Computed properties of ZrNbSi2O8 (P1)

ZrNbSi2O8 was modelled from TiSiO4 (C2; itself made from SiO2 by substitution) by replacing 50% of the Ti by Zr in an ordered pattern, then replacing Ti by Nb.

How was it computed?
PBE: plane-wave DFT (VASP), gave the structure

Computing times, on virtual CPUs of a shared server
Method | k-points | One run
PBE (VASP) | 7×7×4 | 3.9 min on 6 CPUs
rSCAN (VASP) | 7×7×4 | 5.8 min on 12 CPUs
One run is the wall time to compute the 12-atom cell from scratch, at fixed geometry with those k-points, plus any analysis of its bands, orbitals and charges, which differs between methods.

The density of states is a broadened average over interpolated bands, and can be 20% or more from the value at the Fermi level itself. The orbitals' densities at the program's own Fermi level add up to more than the PBE density of states. Two such values in three are over 10% too low, and some by half.

Where are the atoms?
The crystal is triclinic (P1). Its primitive cell in fractional coordinates:
a, b, c = 5.854, 5.844, 9.411 Å; α, β, γ = 89.84°, 90.03°, 120.05°
O 0.9687 0.4669 0.2283
O 0.5128 0.0124 0.2179
O 0.9724 0.4981 0.769
O 0.5151 0.0403 0.7681
O 0.6674 0.3441 0.9981
O 0.3334 0.6723 0.5081
O 0.5157 0.4981 0.7697
O 0.5145 0.468 0.2368
Si 0.6658 0.3225 0.1706
Si 0.6677 0.3447 0.8263
Zr 0.3324 0.6548 0.2979
Nb 0.3341 0.6778 0.709

What does the calculation predict?
Property | PBE
Formation energy (eV/atom) | −2.740
Volume per atom (Å³) | 23.22
Density of states within 0.4 eV of E_F (states/eV per atom) | 0.34

It has no band gap in PBE, and the states at the Fermi level are mainly Nb d. The machine-learned potential MACE-MPA-0 has no result, as it relaxes the crystal to another structure.